Relaxed structures: Nb2TiC3

Films of Nb2TiC3 with (010) faces were cut to different thicknesses. Each has the bulk's composition, and bare surfaces. The in-plane lattice was held at the bulk's, and all atoms relaxed.

The (010) surface of Nb2TiC3 (Immm), 4.4 Å film, relaxed in PBE (Quantum ESPRESSO):
12
Lattice="9.4094 0 0 0 3.1379 0 0 0 15.2172" pbc="T T F"
C 4.705 0.002 6.437
C 1.54 0.002 6.519
C 7.869 0.002 6.519
Ti 0 1.571 6.621
Nb 3.145 1.571 6.588
Nb 6.265 1.571 6.588
Nb 1.56 0.002 8.629
Ti 4.705 0.002 8.596
Nb 7.85 0.002 8.629
C 3.164 1.571 8.698
C 6.245 1.571 8.698
C 0 1.571 8.78

The (010) surface of Nb2TiC3 (Immm), 6.7 Å film, relaxed in PBE (Quantum ESPRESSO):
18
Lattice="9.4094 0 0 0 3.1379 0 0 0 17.4344" pbc="T T F"
C 1.541 0.003 6.46
C 4.705 0.003 6.475
C 7.868 0.003 6.46
Ti 0 1.572 6.609
Nb 3.13 1.572 6.639
Nb 6.279 1.572 6.639
Nb 1.525 0.003 8.717
Ti 4.705 0.003 8.717
Nb 7.885 0.003 8.717
C 0 1.572 8.717
C 3.167 1.572 8.717
C 6.242 1.572 8.717
Ti 0 1.572 10.826
Nb 3.13 1.572 10.795
Nb 6.279 1.572 10.795
C 1.541 0.003 10.975
C 4.705 0.003 10.959
C 7.868 0.003 10.975

The (010) surface of Nb2TiC3 (Immm), 8.9 Å film, relaxed in PBE (Quantum ESPRESSO):
24
Lattice="9.4094 0 0 0 3.1379 0 0 0 19.6515" pbc="T T F"
C 1.538 0.004 6.483
C 4.705 0.004 6.456
C 7.871 0.004 6.483
Ti 0 1.573 6.623
Nb 3.13 1.573 6.623
Nb 6.279 1.573 6.623
C 0 1.573 8.707
C 3.174 1.573 8.665
C 6.236 1.573 8.665
Nb 1.536 0.004 8.771
Ti 4.705 0.004 8.751
Nb 7.873 0.004 8.771
C 4.705 0.004 10.945
Ti 0 1.573 10.9
Nb 3.169 1.573 10.881
Nb 6.241 1.573 10.881
C 1.531 0.004 10.987
C 7.878 0.004 10.987
Nb 1.575 0.004 13.029
Ti 4.705 0.004 13.029
Nb 7.835 0.004 13.029
C 0 1.573 13.196
C 3.166 1.573 13.169
C 6.243 1.573 13.169
